Relaxed structures: Sn2GeSi

One point defect at a time was put into Sn2GeSi: Ge-on-Si antisite; Si-on-Ge antisite. The perfect cell has 36 atoms. Its lattice was held, and the atoms relaxed.

Sn2GeSi (P3m1), relaxed in PBE (VASP):
{"group": "P3m1", "cell": {"a": 4.283, "c": 7.257}, "sites": [["Ge", "1c", "2/3", "1/3", 0.4551], ["Si", "1b", "1/3", "2/3", 0.5495], ["Sn", "1b", "1/3", "2/3", 0.9111], ["Sn", "1c", "2/3", "1/3", 0.0842]]}

A neutral Ge-on-Si antisite in Sn2GeSi (P3m1), 36-atom cell, relaxed in PBE (VASP):
{"group": "R3m", "cell": {"a": 12.848, "c": 21.77}, "sites": [["Ge", "3a", 0, 0, 0.9284], ["Ge", "9b", 0.1056, 0.5528, 0.6267], ["Ge", "9b", 0.1106, 0.5553, 0.2924], ["Ge", "9b", 0.111, 0.2221, 0.2928], ["Si", "3a", 0, 0, 0.2609], ["Si", "3a", 0, 0, 0.5947], ["Si", "18c", 0.0006, 0.3327, 0.2613], ["Sn", "3a", 0, 0, 0.1401], ["Sn", "3a", 0, 0, 0.4742], ["Sn", "3a", 0, 0, 0.8054], ["Sn", "9b", 0.1098, 0.5549, 0.7501], ["Sn", "9b", 0.1104, 0.5552, 0.4157], ["Sn", "9b", 0.1111, 0.5555, 0.0832], ["Sn", "18c", 0.0001, 0.3329, 0.8076]]}

A neutral Si-on-Ge antisite in Sn2GeSi (P3m1), 36-atom cell, relaxed in PBE (VASP):
{"group": "R3m", "cell": {"a": 12.848, "c": 21.77}, "sites": [["Ge", "3a", 0, 0, 0.4041], ["Ge", "3a", 0, 0, 0.7363], ["Ge", "18c", 0.0004, 0.3326, 0.0705], ["Si", "3a", 0, 0, 0.0705], ["Si", "9b", 0.2163, 0.1081, 0.0398], ["Si", "9b", 0.2217, 0.1108, 0.3723], ["Si", "9b", 0.2221, 0.4442, 0.3724], ["Sn", "3a", 0, 0, 0.1919], ["Sn", "3a", 0, 0, 0.5278], ["Sn", "3a", 0, 0, 0.8598], ["Sn", "9b", 0.2206, 0.1103, 0.919], ["Sn", "9b", 0.2213, 0.1106, 0.2514], ["Sn", "9b", 0.2221, 0.4442, 0.2519], ["Sn", "18c", 0.0006, 0.3335, 0.5277]]}
